Trigonal AgLiBi2O6 from first principles

AgLiBi2O6 was derived from NaLiNb2O6 (R3; itself made from LiNbO3 by substitution) by replacing Nb by Bi, then replacing Na by Ag.

We optimised the atoms and lattice with plane-wave PBEsol in VASP, keeping the symmetry. For comparison we relaxed it with the machine-learned potential MACE-MPA-0.

Computing times, on virtual CPUs of a shared server
Method | k-points | One run
PBEsol (VASP) | 6×6×6 | 3 min on 1 CPU
MACE-MPA-0 | n/a | under 1 s on 1 CPU
One run is the wall time to compute the 10-atom cell from scratch, at fixed geometry with those k-points, plus any analysis of its bands, orbitals and charges, which differs between methods.

Method | Formation energy (eV/atom) | Volume per atom (Å³) | Bulk modulus (GPa)
PBEsol | −0.955 | 12.88 | n/a
MACE-MPA-0 | −1.031 | 13.57 | 86

It has no band gap in PBEsol.

At 0 K, MACE-MPA-0 finds no imaginary vibration in a supercell of 80 atoms.

data_AgLiBi2O6
_symmetry_space_group_name_H-M 'R3'
_symmetry_Int_Tables_number 146
_cell_length_a 5.575
_cell_length_b 5.575
_cell_length_c 14.357
_cell_angle_alpha 90
_cell_angle_beta 90
_cell_angle_gamma 120
loop_
_atom_site_label
_atom_site_fract_x
_atom_site_fract_y
_atom_site_fract_z
Li1 0 0 0.7128
O1 0.0272 0.3954 0.268
O2 0.3074 0.3225 0.0955
Ag1 0 0 0.2452
Bi1 0 0 0.0085
Bi2 0 0 0.4995

Li has 6 O at 2.10 to 2.28 Å; Ag has 3 O at 2.16 Å; Bi has 6 O at 2.11 to 2.18 Å.